Relaxed structures: PdAuAgCu

In PdAuAgCu, one Au atom in 8 was replaced by Zn or Hg. All runs used one cell of 32 atoms, in which the atoms and the lattice relaxed.

PdAuAgCu (P4mm), relaxed in r2SCAN (VASP):
{"group": "P4mm", "cell": {"a": 2.911, "c": 7.224}, "sites": [["Ag", "1b", 0.5, 0.5, 0.2654], ["Au", "1a", 0, 0, 0.5501], ["Cu", "1b", 0.5, 0.5, 0.7826], ["Pd", "1a", 0, 0, 0.9982]]}

PdAuAgCu (P4mm), relaxed in PBEsol (VASP):
{"group": "P4mm", "cell": {"a": 2.869, "c": 7.212}, "sites": [["Ag", "1b", 0.5, 0.5, 0.266], ["Au", "1a", 0, 0, 0.5478], ["Cu", "1b", 0.5, 0.5, 0.7822], ["Pd", "1a", 0, 0, 0.0003]]}

Zn substituting for Au in PdAuAgCu (P4mm), 1 in 8, relaxed in r2SCAN (VASP):
{"group": "I4mm", "cell": {"a": 8.122, "c": 14.725}, "sites": [["Ag", "8d", 0, 0.2484, 0.3667], ["Ag", "8d", 0, 0.2515, 0.8668], ["Au", "2a", 0, 0, 0.7271], ["Au", "4b", 0, 0.5, 0.2239], ["Au", "8c", 0.2454, 0.2454, 0.2255], ["Cu", "8d", 0, 0.2444, 0.109], ["Cu", "8d", 0, 0.2479, 0.6097], ["Pd", "2a", 0, 0, 0.5], ["Pd", "2a", 0, 0, 0.9988], ["Pd", "4b", 0, 0.5, 0.002], ["Pd", "8c", 0.2497, 0.2497, 0.5005], ["Zn", "2a", 0, 0, 0.2247]]}

Zn substituting for Au in PdAuAgCu (P4mm), 1 in 8, relaxed in PBEsol (VASP):
{"group": "I4mm", "cell": {"a": 8.034, "c": 14.61}, "sites": [["Ag", "8d", 0, 0.2487, 0.3664], ["Ag", "8d", 0, 0.2516, 0.8665], ["Au", "2a", 0, 0, 0.7279], ["Au", "4b", 0, 0.5, 0.2248], ["Au", "8c", 0.2461, 0.2461, 0.2264], ["Cu", "8d", 0, 0.2439, 0.1093], ["Cu", "8d", 0, 0.248, 0.6096], ["Pd", "2a", 0, 0, 0.499], ["Pd", "2a", 0, 0, 0.9975], ["Pd", "4b", 0, 0.5, 0.0012], ["Pd", "8c", 0.2499, 0.2499, 0.4996], ["Zn", "2a", 0, 0, 0.2277]]}

Hg substituting for Au in PdAuAgCu (P4mm), 1 in 8, relaxed in r2SCAN (VASP):
{"group": "I4mm", "cell": {"a": 8.224, "c": 14.564}, "sites": [["Ag", "8d", 0, 0.2485, 0.8677], ["Ag", "8d", 0, 0.2513, 0.3684], ["Au", "2a", 0, 0, 0.7239], ["Au", "4b", 0, 0.5, 0.2264], ["Au", "8c", 0.2482, 0.2482, 0.7247], ["Cu", "8d", 0, 0.2514, 0.6079], ["Cu", "8d", 0, 0.2545, 0.1079], ["Hg", "2a", 0, 0, 0.2257], ["Pd", "2a", 0, 0, 0.003], ["Pd", "2a", 0, 0, 0.501], ["Pd", "4b", 0, 0.5, 0.4995], ["Pd", "8c", 0.2498, 0.2498, 0.0008]]}

Hg substituting for Au in PdAuAgCu (P4mm), 1 in 8, relaxed in PBEsol (VASP):
{"group": "I4mm", "cell": {"a": 8.094, "c": 14.583}, "sites": [["Ag", "8d", 0, 0.2487, 0.8674], ["Ag", "8d", 0, 0.2514, 0.3679], ["Au", "2a", 0, 0, 0.7254], ["Au", "4b", 0, 0.5, 0.2272], ["Au", "8c", 0.2482, 0.2482, 0.726], ["Cu", "8d", 0, 0.2509, 0.6082], ["Cu", "8d", 0, 0.254, 0.1081], ["Hg", "2a", 0, 0, 0.2268], ["Pd", "2a", 0, 0, 0.0015], ["Pd", "2a", 0, 0, 0.4997], ["Pd", "4b", 0, 0.5, 0.4988], ["Pd", "8c", 0.2499, 0.2499, 0.9998]]}
